Relaxed structures: RhPt

In RhPt, every Pt atom was replaced by Pd or Au. Each began in the structure of RhPt, and the atoms and the lattice relaxed within its symmetry.

RhPt (I41/amd), relaxed in WC (GPAW):
{"group": "I4_1/amd", "origin": 2, "cell": {"a": 3.863, "c": 7.744}, "sites": [["Pt", "4a", 0, 0.25, 0.875], ["Rh", "4b", 0, 0.25, 0.375]]}

RhPt (I41/amd), relaxed in r2SCAN+D3(BJ) (our DFT code):
{"group": "I4_1/amd", "origin": 2, "cell": {"a": 3.85, "c": 7.722}, "sites": [["Pt", "4a", 0, 0.25, 0.875], ["Rh", "4b", 0, 0.25, 0.375]]}

RhPt (I41/amd), relaxed in HSE06 (our DFT code):
{"group": "I4_1/amd", "origin": 2, "cell": {"a": 3.847, "c": 7.73}, "sites": [["Pt", "4a", 0, 0.25, 0.875], ["Rh", "4b", 0, 0.25, 0.375]]}

RhPt (I41/amd), relaxed in HISS (our DFT code):
{"group": "I4_1/amd", "origin": 2, "cell": {"a": 3.834, "c": 7.71}, "sites": [["Pt", "4a", 0, 0.25, 0.875], ["Rh", "4b", 0, 0.25, 0.375]]}

RhPt (I41/amd), relaxed in vdW-DF (SIESTA):
{"group": "I4_1/amd", "origin": 2, "cell": {"a": 3.953, "c": 7.952}, "sites": [["Pt", "4a", 0, 0.25, 0.875], ["Rh", "4b", 0, 0.25, 0.375]]}

RhPd (I41/amd), relaxed in WC (GPAW):
{"group": "I4_1/amd", "origin": 2, "cell": {"a": 3.84, "c": 7.694}, "sites": [["Pd", "4a", 0, 0.25, 0.875], ["Rh", "4b", 0, 0.25, 0.375]]}

RhPd (I41/amd), relaxed in r2SCAN+D3(BJ) (our DFT code):
{"group": "I4_1/amd", "origin": 2, "cell": {"a": 3.83, "c": 7.672}, "sites": [["Pd", "4a", 0, 0.25, 0.875], ["Rh", "4b", 0, 0.25, 0.375]]}

RhPd (I41/amd), relaxed in HSE06 (our DFT code):
{"group": "I4_1/amd", "origin": 2, "cell": {"a": 3.819, "c": 7.748}, "sites": [["Pd", "4a", 0, 0.25, 0.875], ["Rh", "4b", 0, 0.25, 0.375]]}

RhPd (I41/amd), relaxed in HISS (our DFT code):
{"group": "I4_1/amd", "origin": 2, "cell": {"a": 3.806, "c": 7.755}, "sites": [["Pd", "4a", 0, 0.25, 0.875], ["Rh", "4b", 0, 0.25, 0.375]]}

RhAu (I41/amd), spin-polarized, relaxed in PBEsol (our DFT code):
{"group": "I4_1/amd", "origin": 2, "cell": {"a": 3.929, "c": 7.913}, "sites": [["Au", "4a", 0, 0.25, 0.875], ["Rh", "4b", 0, 0.25, 0.375]]}

RhAu (I41/amd), spin-polarized, relaxed in WC (GPAW):
{"group": "I4_1/amd", "origin": 2, "cell": {"a": 3.959, "c": 7.981}, "sites": [["Au", "4a", 0, 0.25, 0.875], ["Rh", "4b", 0, 0.25, 0.375]]}

RhAu (I41/amd), spin-polarized, relaxed in r2SCAN+D3(BJ) (our DFT code):
{"group": "I4_1/amd", "origin": 2, "cell": {"a": 3.934, "c": 7.982}, "sites": [["Au", "4a", 0, 0.25, 0.875], ["Rh", "4b", 0, 0.25, 0.375]]}

RhAu (I41/amd), spin-polarized, relaxed in HSE06 (our DFT code):
{"group": "I4_1/amd", "origin": 2, "cell": {"a": 3.943, "c": 8.061}, "sites": [["Au", "4a", 0, 0.25, 0.875], ["Rh", "4b", 0, 0.25, 0.375]]}

RhAu (I41/amd), spin-polarized, relaxed in HISS (our DFT code):
{"group": "I4_1/amd", "origin": 2, "cell": {"a": 4.016, "c": 7.882}, "sites": [["Au", "4a", 0, 0.25, 0.875], ["Rh", "4b", 0, 0.25, 0.375]]}

RhAu (I41/amd), spin-polarized, relaxed in vdW-DF (SIESTA):
{"group": "I4_1/amd", "origin": 2, "cell": {"a": 4.075, "c": 8.263}, "sites": [["Au", "4a", 0, 0.25, 0.875], ["Rh", "4b", 0, 0.25, 0.375]]}

RhAu (I41/amd), held on the lattice of RhPt, spin-polarized, relaxed in r2SCAN (our DFT code):
{"group": "I4_1/amd", "origin": 2, "cell": {"a": 3.867, "c": 7.757}, "sites": [["Au", "4a", 0, 0.25, 0.875], ["Rh", "4b", 0, 0.25, 0.375]]}

RhAu (I41/amd), held on the lattice of RhPt, spin-polarized, relaxed in PBEsol (our DFT code):
{"group": "I4_1/amd", "origin": 2, "cell": {"a": 3.846, "c": 7.71}, "sites": [["Au", "4a", 0, 0.25, 0.875], ["Rh", "4b", 0, 0.25, 0.375]]}

RhAu (I41/amd), held on the lattice of RhPt, spin-polarized, relaxed in WC (GPAW):
{"group": "I4_1/amd", "origin": 2, "cell": {"a": 3.863, "c": 7.744}, "sites": [["Au", "4a", 0, 0.25, 0.875], ["Rh", "4b", 0, 0.25, 0.375]]}

RhAu (I41/amd), held on the lattice of RhPt, spin-polarized, relaxed in r2SCAN+D3(BJ) (our DFT code):
{"group": "I4_1/amd", "origin": 2, "cell": {"a": 3.85, "c": 7.72}, "sites": [["Au", "4a", 0, 0.25, 0.875], ["Rh", "4b", 0, 0.25, 0.375]]}

RhAu (I41/amd), held on the lattice of RhPt, spin-polarized, relaxed in HSE06 (our DFT code):
{"group": "I4_1/amd", "origin": 2, "cell": {"a": 3.848, "c": 7.727}, "sites": [["Au", "4a", 0, 0.25, 0.875], ["Rh", "4b", 0, 0.25, 0.375]]}

RhAu (I41/amd), held on the lattice of RhPt, spin-polarized, relaxed in HISS (our DFT code):
{"group": "I4_1/amd", "origin": 2, "cell": {"a": 3.834, "c": 7.71}, "sites": [["Au", "4a", 0, 0.25, 0.875], ["Rh", "4b", 0, 0.25, 0.375]]}
